Relaxed structures: TiTa2Si2

In TiTa2Si2, one Si atom in 12 was replaced by Al, Ge or Sb. All runs used one cell of 30 atoms, in which the atoms and the lattice relaxed.

TiTa2Si2 (P4/mbm), relaxed in AM05 (VASP):
{"group": "P4/mbm", "cell": {"a": 6.599, "c": 3.469}, "sites": [["Si", "4g", 0.128, 0.372, 0], ["Ta", "4h", 0.1717, 0.6717, 0.5], ["Ti", "2a", 0, 0, 0]]}

TiTa2Si2 (P4/mbm), relaxed in r2SCAN+SOC (our DFT code):
{"group": "P4/mbm", "cell": {"a": 6.625, "c": 3.493}, "sites": [["Si", "4g", 0.1276, 0.3724, 0], ["Ta", "4h", 0.1719, 0.6719, 0.5], ["Ti", "2a", 0, 0, 0]]}

TiTa2Si2 (P4/mbm), relaxed in HSE12 (our DFT code):
{"group": "P4/mbm", "cell": {"a": 6.595, "c": 3.496}, "sites": [["Si", "4g", 0.1277, 0.3723, 0], ["Ta", "4h", 0.1724, 0.6724, 0.5], ["Ti", "2a", 0, 0, 0]]}

TiTa2Si2 (P4/mbm), relaxed in HSE06 (our DFT code):
{"group": "P4/mbm", "cell": {"a": 6.606, "c": 3.499}, "sites": [["Si", "4g", 0.1278, 0.3722, 0], ["Ta", "4h", 0.1723, 0.6723, 0.5], ["Ti", "2a", 0, 0, 0]]}

Al substituting for Si in TiTa2Si2 (P4/mbm), 1 in 12, relaxed in r2SCAN (our DFT code):
{"group": "Amm2", "cell": {"a": 10.476, "b": 9.409, "c": 9.399}, "sites": [["Al", "2a", 0, 0, 0.8716], ["Si", "2a", 0, 0, 0.1268], ["Si", "4c", 0.3311, 0, 0.8728], ["Si", "4c", 0.3337, 0, 0.1273], ["Si", "4d", 0, 0.1276, 0.5007], ["Si", "8f", 0.3346, 0.127, 0.4999], ["Ta", "2b", 0.5, 0, 0.3279], ["Ta", "2b", 0.5, 0, 0.673], ["Ta", "4c", 0.167, 0, 0.328], ["Ta", "4c", 0.1689, 0, 0.6684], ["Ta", "4e", 0.5, 0.1712, 0.9991], ["Ta", "8f", 0.1684, 0.1741, 0.0025], ["Ti", "4d", 0, 0.2475, 0.2495], ["Ti", "8f", 0.3336, 0.25, 0.7499]]}

Al substituting for Si in TiTa2Si2 (P4/mbm), 1 in 12, relaxed in PBEsol (our DFT code):
{"group": "Amm2", "cell": {"a": 10.429, "b": 9.373, "c": 9.363}, "sites": [["Al", "2a", 0, 0, 0.8709], ["Si", "2a", 0, 0, 0.1273], ["Si", "4c", 0.3311, 0, 0.8722], ["Si", "4c", 0.3337, 0, 0.1279], ["Si", "4d", 0, 0.1282, 0.5007], ["Si", "8f", 0.3346, 0.1276, 0.4998], ["Ta", "2b", 0.5, 0, 0.3281], ["Ta", "2b", 0.5, 0, 0.6728], ["Ta", "4c", 0.1669, 0, 0.3282], ["Ta", "4c", 0.1689, 0, 0.668], ["Ta", "4e", 0.5, 0.1709, 0.9991], ["Ta", "8f", 0.1684, 0.1739, 0.0027], ["Ti", "4d", 0, 0.2473, 0.2496], ["Ti", "8f", 0.3335, 0.25, 0.7499]]}

Al substituting for Si in TiTa2Si2 (P4/mbm), 1 in 12, relaxed in HSE12 (our DFT code):
{"group": "Amm2", "cell": {"a": 10.479, "b": 9.367, "c": 9.355}, "sites": [["Al", "2a", 0, 0, 0.8715], ["Si", "2a", 0, 0, 0.1268], ["Si", "4c", 0.3313, 0, 0.8727], ["Si", "4c", 0.3336, 0, 0.1274], ["Si", "4d", 0, 0.1278, 0.5007], ["Si", "8f", 0.3344, 0.1271, 0.4999], ["Ta", "2b", 0.5, 0, 0.3276], ["Ta", "2b", 0.5, 0, 0.6731], ["Ta", "4c", 0.167, 0, 0.3277], ["Ta", "4c", 0.1688, 0, 0.6689], ["Ta", "4e", 0.5, 0.1716, 0.9991], ["Ta", "8f", 0.1684, 0.1743, 0.0024], ["Ti", "4d", 0, 0.2475, 0.2495], ["Ti", "8f", 0.3335, 0.25, 0.2499]]}

Al substituting for Si in TiTa2Si2 (P4/mbm), 1 in 12, relaxed in HSE06 (our DFT code):
{"group": "Amm2", "cell": {"a": 10.488, "b": 9.382, "c": 9.371}, "sites": [["Al", "2a", 0, 0, 0.8714], ["Si", "2a", 0, 0, 0.1269], ["Si", "4c", 0.3312, 0, 0.8726], ["Si", "4c", 0.3337, 0, 0.1275], ["Si", "4d", 0, 0.1278, 0.5007], ["Si", "8f", 0.3345, 0.1272, 0.4999], ["Ta", "2b", 0.5, 0, 0.3277], ["Ta", "2b", 0.5, 0, 0.6731], ["Ta", "4c", 0.167, 0, 0.3278], ["Ta", "4c", 0.1688, 0, 0.6687], ["Ta", "4e", 0.5, 0.1715, 0.9991], ["Ta", "8f", 0.1684, 0.1742, 0.0025], ["Ti", "4d", 0, 0.2475, 0.2495], ["Ti", "8f", 0.3335, 0.25, 0.2499]]}

Ge substituting for Si in TiTa2Si2 (P4/mbm), 1 in 12, relaxed in r2SCAN (our DFT code):
{"group": "Amm2", "cell": {"a": 10.501, "b": 9.381, "c": 9.388}, "sites": [["Ge", "2a", 0, 0, 0.8699], ["Si", "2a", 0, 0, 0.1297], ["Si", "4c", 0.3331, 0, 0.8727], ["Si", "4c", 0.3337, 0, 0.1278], ["Si", "4d", 0, 0.1278, 0.5], ["Si", "8f", 0.3343, 0.1275, 0.4995], ["Ta", "2b", 0.5, 0, 0.3278], ["Ta", "2b", 0.5, 0, 0.6721], ["Ta", "4c", 0.1672, 0, 0.3284], ["Ta", "4c", 0.169, 0, 0.6692], ["Ta", "4e", 0.5, 0.1717, 0.0001], ["Ta", "8f", 0.1681, 0.1731, 0.0021], ["Ti", "4d", 0, 0.2482, 0.2493], ["Ti", "8f", 0.3336, 0.2498, 0.7498]]}

Ge substituting for Si in TiTa2Si2 (P4/mbm), 1 in 12, relaxed in PBEsol (our DFT code):
{"group": "Amm2", "cell": {"a": 10.446, "b": 9.348, "c": 9.356}, "sites": [["Ge", "2a", 0, 0, 0.8693], ["Si", "2a", 0, 0, 0.1303], ["Si", "4c", 0.333, 0, 0.872], ["Si", "4c", 0.3336, 0, 0.1284], ["Si", "4d", 0, 0.1284, 0.5], ["Si", "8f", 0.3343, 0.1282, 0.4995], ["Ta", "2b", 0.5, 0, 0.328], ["Ta", "2b", 0.5, 0, 0.6718], ["Ta", "4c", 0.1672, 0, 0.3288], ["Ta", "4c", 0.1689, 0, 0.6689], ["Ta", "4e", 0.5, 0.1713, 0.0001], ["Ta", "8f", 0.168, 0.1727, 0.0021], ["Ti", "4d", 0, 0.2483, 0.2493], ["Ti", "8f", 0.3336, 0.2498, 0.7498]]}

Ge substituting for Si in TiTa2Si2 (P4/mbm), 1 in 12, relaxed in HSE12 (our DFT code):
{"group": "Amm2", "cell": {"a": 10.508, "b": 9.338, "c": 9.343}, "sites": [["Ge", "2a", 0, 0, 0.8699], ["Si", "2a", 0, 0, 0.1299], ["Si", "4c", 0.3332, 0, 0.8725], ["Si", "4c", 0.3337, 0, 0.1279], ["Si", "4d", 0, 0.128, 0.5], ["Si", "8f", 0.3343, 0.1277, 0.4995], ["Ta", "2b", 0.5, 0, 0.3274], ["Ta", "2b", 0.5, 0, 0.6724], ["Ta", "4c", 0.1672, 0, 0.328], ["Ta", "4c", 0.169, 0, 0.6698], ["Ta", "4e", 0.5, 0.1721, 0], ["Ta", "8f", 0.1681, 0.1734, 0.0019], ["Ti", "4d", 0, 0.2481, 0.2493], ["Ti", "8f", 0.3337, 0.2497, 0.7498]]}

Ge substituting for Si in TiTa2Si2 (P4/mbm), 1 in 12, relaxed in HSE06 (our DFT code):
{"group": "Amm2", "cell": {"a": 10.517, "b": 9.353, "c": 9.359}, "sites": [["Ge", "2a", 0, 0, 0.8698], ["Si", "2a", 0, 0, 0.13], ["Si", "4c", 0.3331, 0, 0.8724], ["Si", "4c", 0.3337, 0, 0.128], ["Si", "4d", 0, 0.128, 0.5], ["Si", "8f", 0.3343, 0.1278, 0.4995], ["Ta", "2b", 0.5, 0, 0.3275], ["Ta", "2b", 0.5, 0, 0.6723], ["Ta", "4c", 0.1672, 0, 0.3281], ["Ta", "4c", 0.169, 0, 0.6696], ["Ta", "4e", 0.5, 0.172, 0], ["Ta", "8f", 0.1681, 0.1733, 0.002], ["Ti", "4d", 0, 0.2481, 0.2493], ["Ti", "8f", 0.3337, 0.2498, 0.7498]]}

Sb substituting for Si in TiTa2Si2 (P4/mbm), 1 in 12, relaxed in r2SCAN (our DFT code):
{"group": "Amm2", "cell": {"a": 10.57, "b": 9.42, "c": 9.457}, "sites": [["Sb", "2a", 0, 0, 0.8662], ["Si", "2a", 0, 0, 0.1381], ["Si", "4c", 0.3328, 0, 0.8726], ["Si", "4c", 0.3346, 0, 0.1284], ["Si", "4d", 0, 0.1281, 0.4995], ["Si", "8f", 0.3376, 0.128, 0.4977], ["Ta", "2b", 0.5, 0, 0.3267], ["Ta", "2b", 0.5, 0, 0.672], ["Ta", "4c", 0.1694, 0, 0.3301], ["Ta", "4c", 0.1757, 0, 0.6613], ["Ta", "4e", 0.5, 0.1701, 0.9998], ["Ta", "8f", 0.1716, 0.1759, 0.0079], ["Ti", "4d", 0, 0.2433, 0.247], ["Ti", "8f", 0.3354, 0.2493, 0.7492]]}

Sb substituting for Si in TiTa2Si2 (P4/mbm), 1 in 12, relaxed in PBEsol (our DFT code):
{"group": "Amm2", "cell": {"a": 10.517, "b": 9.383, "c": 9.421}, "sites": [["Sb", "2a", 0, 0, 0.8656], ["Si", "2a", 0, 0, 0.1385], ["Si", "4c", 0.3325, 0, 0.872], ["Si", "4c", 0.3346, 0, 0.1291], ["Si", "4d", 0, 0.1287, 0.4995], ["Si", "8f", 0.3377, 0.1287, 0.4976], ["Ta", "2b", 0.5, 0, 0.3269], ["Ta", "2b", 0.5, 0, 0.6719], ["Ta", "4c", 0.1696, 0, 0.3304], ["Ta", "4c", 0.1758, 0, 0.6608], ["Ta", "4e", 0.5, 0.1696, 0.9999], ["Ta", "8f", 0.1716, 0.1755, 0.0082], ["Ti", "4d", 0, 0.2434, 0.247], ["Ti", "8f", 0.3353, 0.2493, 0.7491]]}

Sb substituting for Si in TiTa2Si2 (P4/mbm), 1 in 12, relaxed in AM05 (VASP):
{"group": "Amm2", "cell": {"a": 10.498, "b": 9.375, "c": 9.413}, "sites": [["Sb", "2a", 0, 0, 0.8654], ["Si", "2a", 0, 0, 0.1383], ["Si", "4c", 0.3325, 0, 0.8722], ["Si", "4c", 0.3346, 0, 0.1289], ["Si", "4d", 0, 0.1285, 0.4995], ["Si", "8f", 0.3378, 0.1285, 0.4976], ["Ta", "2b", 0.5, 0, 0.3269], ["Ta", "2b", 0.5, 0, 0.6719], ["Ta", "4c", 0.1696, 0, 0.3305], ["Ta", "4c", 0.1758, 0, 0.6608], ["Ta", "4e", 0.5, 0.1696, 0.9999], ["Ta", "8f", 0.1715, 0.1755, 0.0081], ["Ti", "4d", 0, 0.2435, 0.247], ["Ti", "8f", 0.3353, 0.2493, 0.7492]]}

Sb substituting for Si in TiTa2Si2 (P4/mbm), 1 in 12, relaxed in r2SCAN+SOC (our DFT code):
{"group": "Amm2", "cell": {"a": 10.568, "b": 9.416, "c": 9.453}, "sites": [["Sb", "2a", 0, 0, 0.866], ["Si", "2a", 0, 0, 0.1382], ["Si", "4c", 0.3329, 0, 0.8726], ["Si", "4c", 0.3346, 0, 0.1285], ["Si", "4d", 0, 0.1282, 0.4996], ["Si", "8f", 0.3376, 0.1281, 0.4977], ["Ta", "2b", 0.5, 0, 0.3268], ["Ta", "2b", 0.5, 0, 0.6718], ["Ta", "4c", 0.1695, 0, 0.3303], ["Ta", "4c", 0.1759, 0, 0.6611], ["Ta", "4e", 0.5, 0.1701, 0.9998], ["Ta", "8f", 0.1717, 0.1759, 0.0079], ["Ti", "4d", 0, 0.2433, 0.247], ["Ti", "8f", 0.3353, 0.2493, 0.7492]]}

Sb substituting for Si in TiTa2Si2 (P4/mbm), 1 in 12, relaxed in HSE12 (our DFT code):
{"group": "Amm2", "cell": {"a": 10.568, "b": 9.376, "c": 9.41}, "sites": [["Sb", "2a", 0, 0, 0.8665], ["Si", "2a", 0, 0, 0.1384], ["Si", "4c", 0.3331, 0, 0.8722], ["Si", "4c", 0.3346, 0, 0.1285], ["Si", "4d", 0, 0.1283, 0.4996], ["Si", "8f", 0.3373, 0.1282, 0.4978], ["Ta", "2b", 0.5, 0, 0.3265], ["Ta", "2b", 0.5, 0, 0.672], ["Ta", "4c", 0.1693, 0, 0.3298], ["Ta", "4c", 0.1754, 0, 0.6624], ["Ta", "4e", 0.5, 0.1706, 0.9995], ["Ta", "8f", 0.1714, 0.176, 0.0076], ["Ti", "4d", 0, 0.2435, 0.2471], ["Ti", "8f", 0.3353, 0.2493, 0.7492]]}

Sb substituting for Si in TiTa2Si2 (P4/mbm), 1 in 12, relaxed in HSE06 (our DFT code):
{"group": "Amm2", "cell": {"a": 10.578, "b": 9.392, "c": 9.426}, "sites": [["Sb", "2a", 0, 0, 0.8663], ["Si", "2a", 0, 0, 0.1384], ["Si", "4c", 0.3331, 0, 0.8722], ["Si", "4c", 0.3346, 0, 0.1286], ["Si", "4d", 0, 0.1284, 0.4996], ["Si", "8f", 0.3374, 0.1283, 0.4978], ["Ta", "2b", 0.5, 0, 0.3266], ["Ta", "2b", 0.5, 0, 0.6719], ["Ta", "4c", 0.1693, 0, 0.33], ["Ta", "4c", 0.1756, 0, 0.6621], ["Ta", "4e", 0.5, 0.1704, 0.9996], ["Ta", "8f", 0.1715, 0.176, 0.0077], ["Ti", "4d", 0, 0.2434, 0.247], ["Ti", "8f", 0.3353, 0.2493, 0.7492]]}
